Relaxed structures: Zr7Te

In Zr7Te, one Te atom in 4 was replaced by P, Cl or Br. All runs used one cell of 32 atoms, in which the atoms and the lattice relaxed.

Zr7Te (Fm-3m), relaxed in HSE06:
{"group": "Fm-3m", "cell": {"a": 8.958}, "sites": [["Te", "4b", 0, 0, 0.5], ["Zr", "4a", 0, 0, 0], ["Zr", "24d", 0, 0.25, 0.25]]}

P substituting for Te in Zr7Te (Fm-3m), 1 in 4, relaxed in r2SCAN:
{"group": "Pm-3m", "cell": {"a": 8.93}, "sites": [["P", "1b", 0.5, 0.5, 0.5], ["Te", "3d", 0, 0, 0.5], ["Zr", "1a", 0, 0, 0], ["Zr", "3c", 0, 0.5, 0.5], ["Zr", "12i", 0, 0.2511, 0.2511], ["Zr", "12j", 0.2566, 0.2566, 0.5]]}

P substituting for Te in Zr7Te (Fm-3m), 1 in 4, relaxed in PBEsol:
{"group": "Pm-3m", "cell": {"a": 8.805}, "sites": [["P", "1b", 0.5, 0.5, 0.5], ["Te", "3d", 0, 0, 0.5], ["Zr", "1a", 0, 0, 0], ["Zr", "3c", 0, 0.5, 0.5], ["Zr", "12i", 0, 0.2512, 0.2512], ["Zr", "12j", 0.2566, 0.2566, 0.5]]}

P substituting for Te in Zr7Te (Fm-3m), 1 in 4, relaxed in HSE06:
{"group": "Pm-3m", "cell": {"a": 8.913}, "sites": [["P", "1b", 0.5, 0.5, 0.5], ["Te", "3d", 0, 0, 0.5], ["Zr", "1a", 0, 0, 0], ["Zr", "3c", 0, 0.5, 0.5], ["Zr", "12i", 0, 0.2506, 0.2506], ["Zr", "12j", 0.2563, 0.2563, 0.5]]}

Cl substituting for Te in Zr7Te (Fm-3m), 1 in 4, relaxed in r2SCAN:
32
Lattice="8.9962 0 0 0 -8.9984 0.0001 0 0.0001 -9.0366" pbc="T T T"
Te 4.485 -8.994 -9.009
Zr 8.983 -8.993 -9.003
Zr 2.281 -6.698 -8.961
Zr 6.688 -6.698 -8.961
Te 8.983 -4.494 -9.011
Zr 2.282 -2.291 -8.961
Zr 6.687 -2.291 -8.961
Zr 4.485 -6.877 -6.764
Zr 2.099 -4.494 -6.762
Zr 6.87 -4.494 -6.762
Zr 4.485 -2.111 -6.763
Zr 2.207 -8.994 -6.747
Zr 6.762 -8.994 -6.747
Zr 8.983 -6.774 -6.747
Zr 8.983 -2.214 -6.748
Cl 4.485 -4.493 -5.545
Zr 4.485 -8.993 -4.516
Zr 8.983 -4.494 -4.517
Te 8.983 -8.994 -4.433
Zr 2.174 -6.807 -4.439
Zr 6.795 -6.807 -4.439
Zr 2.172 -2.182 -4.439
Zr 6.797 -2.182 -4.439
Zr 2.222 -8.994 -2.178
Zr 6.747 -8.994 -2.178
Zr 4.485 -6.786 -2.193
Zr 8.983 -6.758 -2.18
Zr 2.194 -4.495 -2.194
Zr 6.775 -4.495 -2.194
Zr 4.485 -2.203 -2.194
Zr 8.983 -2.23 -2.179
Zr 4.485 -4.494 -0.175

Cl substituting for Te in Zr7Te (Fm-3m), 1 in 4, relaxed in PBEsol:
32
Lattice="8.806 0 0 0 -8.8034 0.0001 0 0.0001 -8.9744" pbc="T T T"
Zr 8.793 -8.799 -8.952
Te 4.39 -8.799 -8.94
Zr 2.165 -6.621 -8.927
Zr 6.615 -6.621 -8.927
Te 8.793 -4.396 -8.94
Zr 2.167 -2.173 -8.927
Zr 6.613 -2.173 -8.927
Zr 4.39 -6.643 -6.766
Zr 2.144 -4.397 -6.765
Zr 6.636 -4.397 -6.765
Zr 4.39 -2.15 -6.764
Zr 2.186 -8.798 -6.666
Zr 6.593 -8.798 -6.666
Zr 8.793 -6.599 -6.665
Zr 8.793 -2.194 -6.666
Cl 4.39 -4.396 -5.223
Zr 4.39 -8.798 -4.48
Zr 8.793 -4.397 -4.479
Te 8.793 -8.798 -4.424
Zr 2.196 -6.59 -4.431
Zr 6.583 -6.59 -4.431
Zr 2.194 -2.203 -4.432
Zr 6.585 -2.203 -4.432
Zr 2.193 -8.799 -2.228
Zr 6.586 -8.799 -2.228
Zr 8.793 -6.594 -2.227
Zr 8.793 -2.199 -2.227
Zr 4.39 -6.627 -2.146
Zr 2.157 -4.397 -2.147
Zr 6.623 -4.397 -2.147
Zr 4.39 -2.167 -2.149
Zr 4.39 -4.397 -0.069

Cl substituting for Te in Zr7Te (Fm-3m), 1 in 4, relaxed in HSE06:
32
Lattice="9.0559 0 0 0 -9.0577 0.0009 0 0.0009 -8.9241" pbc="T T T"
Zr 9.042 -9.051 -8.917
Zr 2.217 -6.821 -8.849
Zr 6.812 -6.821 -8.849
Zr 4.514 -4.522 -8.838
Zr 2.216 -2.225 -8.849
Zr 6.812 -2.225 -8.849
Zr 4.514 -6.998 -6.72
Zr 2.039 -4.523 -6.721
Zr 6.989 -4.523 -6.721
Zr 4.514 -2.048 -6.722
Zr 2.217 -9.052 -6.6
Zr 6.811 -9.052 -6.6
Zr 9.042 -6.821 -6.599
Zr 9.042 -2.226 -6.6
Cl 4.514 -4.518 -6.029
Zr 4.514 -9.052 -4.443
Te 9.042 -9.053 -4.358
Zr 2.194 -6.844 -4.36
Zr 6.834 -6.844 -4.36
Zr 9.042 -4.523 -4.443
Zr 2.195 -2.204 -4.361
Zr 6.833 -2.204 -4.361
Zr 2.248 -9.053 -2.187
Zr 6.78 -9.053 -2.187
Zr 9.042 -6.79 -2.188
Zr 9.042 -2.259 -2.188
Zr 4.514 -6.774 -2.092
Zr 2.266 -4.524 -2.093
Zr 6.763 -4.524 -2.093
Zr 4.514 -2.274 -2.093
Te 4.514 -9.053 -0.001
Te 9.042 -4.525 -0.001

Br substituting for Te in Zr7Te (Fm-3m), 1 in 4, relaxed in r2SCAN:
{"group": "Pm-3m", "cell": {"a": 8.981}, "sites": [["Br", "1b", 0.5, 0.5, 0.5], ["Te", "3d", 0, 0, 0.5], ["Zr", "1a", 0, 0, 0], ["Zr", "3c", 0, 0.5, 0.5], ["Zr", "12i", 0, 0.25, 0.25], ["Zr", "12j", 0.2471, 0.2471, 0.5]]}

Br substituting for Te in Zr7Te (Fm-3m), 1 in 4, relaxed in PBEsol:
{"group": "Pm-3m", "cell": {"a": 8.852}, "sites": [["Br", "1b", 0.5, 0.5, 0.5], ["Te", "3d", 0, 0, 0.5], ["Zr", "1a", 0, 0, 0], ["Zr", "3c", 0, 0.5, 0.5], ["Zr", "12i", 0, 0.2499, 0.2499], ["Zr", "12j", 0.2477, 0.2477, 0.5]]}

Br substituting for Te in Zr7Te (Fm-3m), 1 in 4, relaxed in HSE06:
{"group": "Pm-3m", "cell": {"a": 8.966}, "sites": [["Br", "1b", 0.5, 0.5, 0.5], ["Te", "3d", 0, 0, 0.5], ["Zr", "1a", 0, 0, 0], ["Zr", "3c", 0, 0.5, 0.5], ["Zr", "12i", 0, 0.25, 0.25], ["Zr", "12j", 0.2469, 0.2469, 0.5]]}
